Orthorhombic La2LuNiAl3Ge2 from first principles

This crystal was modelled from Y3NiAl3Ge2 (P-62m) by replacing Y by Lu, then replacing 66.7% of the Lu by La in an ordered pattern.

How was it computed?
Structure relaxed by r2SCAN in the program VASP. Relaxed separately: PBEsol (VASP) and the machine-learned potential PET-OMat-S.

Computing times, on virtual CPUs of a shared Intel Xeon server
Method | k-points | One run
r2SCAN (VASP) | 6×6×8 | 6.6 min on 16 CPUs
PBEsol (VASP) | 6×6×8 | 3.2 min on 6 CPUs
PET-OMat-S | n/a | under 1 s on 1 CPU
One run is the wall time to compute the 9-atom cell from scratch, at fixed geometry with those k-points, plus any analysis of its bands, orbitals and charges, which differs between methods.

The properties listed below are for a state with no moment on Ni. The density of states is a broadened average over interpolated bands, and can be 20% or more from the value at the Fermi level itself.

Where are the atoms?
The crystal is orthorhombic (Amm2). Its primitive cell in extended XYZ format, in Å:
9
Lattice="7.3376 0.2091 0 -3.4877 6.0408 0 0 0 4.1881" pbc="T T T"
Al 5.779 0.284 2.094
Al 0.715 1.388 2.094
Al -2.694 4.666 2.094
Ni -0.006 0.01 0
Ge -0.051 3.929 2.094
Ge 3.96 2.218 2.094
La 2.972 0.107 0
La 2.272 3.73 0
Lu -1.397 2.419 0

What is known of its stability?
At 0 K, PET-OMat-S finds no imaginary vibration in a supercell of 18 atoms. Its r2SCAN energy of mixing from Lu3NiAl3Ge2 and La3NiAl3Ge2 in the P-62m structure is +3 meV/atom.

What does the calculation predict?
Property | r2SCAN | PBEsol | PET-OMat-S
Formation energy (eV/atom) | −0.738 | −0.704 | −0.694
Volume per atom (Å³) | 20.97 | 20.28 | 21.06
Bulk modulus (GPa) | n/a | n/a | 75
Density of states within 0.4 eV of E_F (states/eV per atom) | 0.43 | 0.46 | n/a

It has no band gap in r2SCAN. r2SCAN in the program GPAW has no result, as it didn't converge within the allowed steps.